CsRbMgPb (Ama2)

CsRbMgPb was modelled from CsKMgPb (P21/m) by relaxing it anew from a structure of space group Ama2, then replacing K by Rb.

The geometry is from r2SCAN (VASP, 450 eV cutoff) under symmetry constraints. Single-point runs followed with SCAN+rVV10 (VASP). Values from PBEsol (VASP) and the machine-learned potential PET-MAD-S 1.6 follow a separate relaxation.

Computing times, on virtual CPUs of a shared AMD EPYC server
Method | k-points | One run
r2SCAN (VASP) | 6×5×5 | not given
r2SCAN (GPAW) | 6×5×5 | 12 min on 8 CPUs
PBEsol (VASP) | 6×5×5 | not given
SCAN+rVV10 (VASP) | 6×5×5 | not given
HSE06 (VASP) | 3×3×3 | not given
HSE12s (VASP) | 3×3×3 | not given
PET-MAD-S 1.6 | n/a | under 1 s on 1 CPU
One run is the wall time to compute the 8-atom cell from scratch, at fixed geometry with those k-points, plus any analysis of its bands, orbitals and charges, which differs between methods.

Spin-orbit coupling is left out of the properties listed below, though the crystal holds Pb. SCAN+rVV10 is the meta-GGA SCAN with nonlocal correlation for dispersion forces. SCAN+rVV10 typically makes a semiconductor's gap 0.8 eV too narrow. The density of states is a broadened average over interpolated bands, and can be 20% or more from the value at the Fermi level itself.

Band gap (eV): r2SCAN gives 0.24, PBEsol gives 0.00, SCAN+rVV10 gives 0.03
Formation energy (eV/atom): r2SCAN gives −0.239, PBEsol gives −0.132, PET-MAD-S 1.6 gives −0.212
Volume per atom (Å³): r2SCAN gives 46.77, PBEsol gives 44.86, PET-MAD-S 1.6 gives 48.35
Bulk modulus (GPa): PET-MAD-S 1.6 gives 9
Density of states at E_F (states/eV per atom): PBEsol gives 0.45

At 0 K, PET-MAD-S 1.6 finds no imaginary vibration in a supercell of 64 atoms.

The crystal is orthorhombic (Ama2). Its primitive cell in POSCAR format:
CsRbMgPb
1.0
6.8781 0 0
0 4.5555 5.9706
0 -4.5555 5.9706
Mg Rb Cs Pb
2 2 2 2
Direct
0 0.3266 0.3266
0.5 0.3266 0.3266
0.25 0.5215 0.7969
0.75 0.7969 0.5215
0.25 0.8605 0.1341
0.75 0.1341 0.8605
0.25 0.0855 0.579
0.75 0.579 0.0855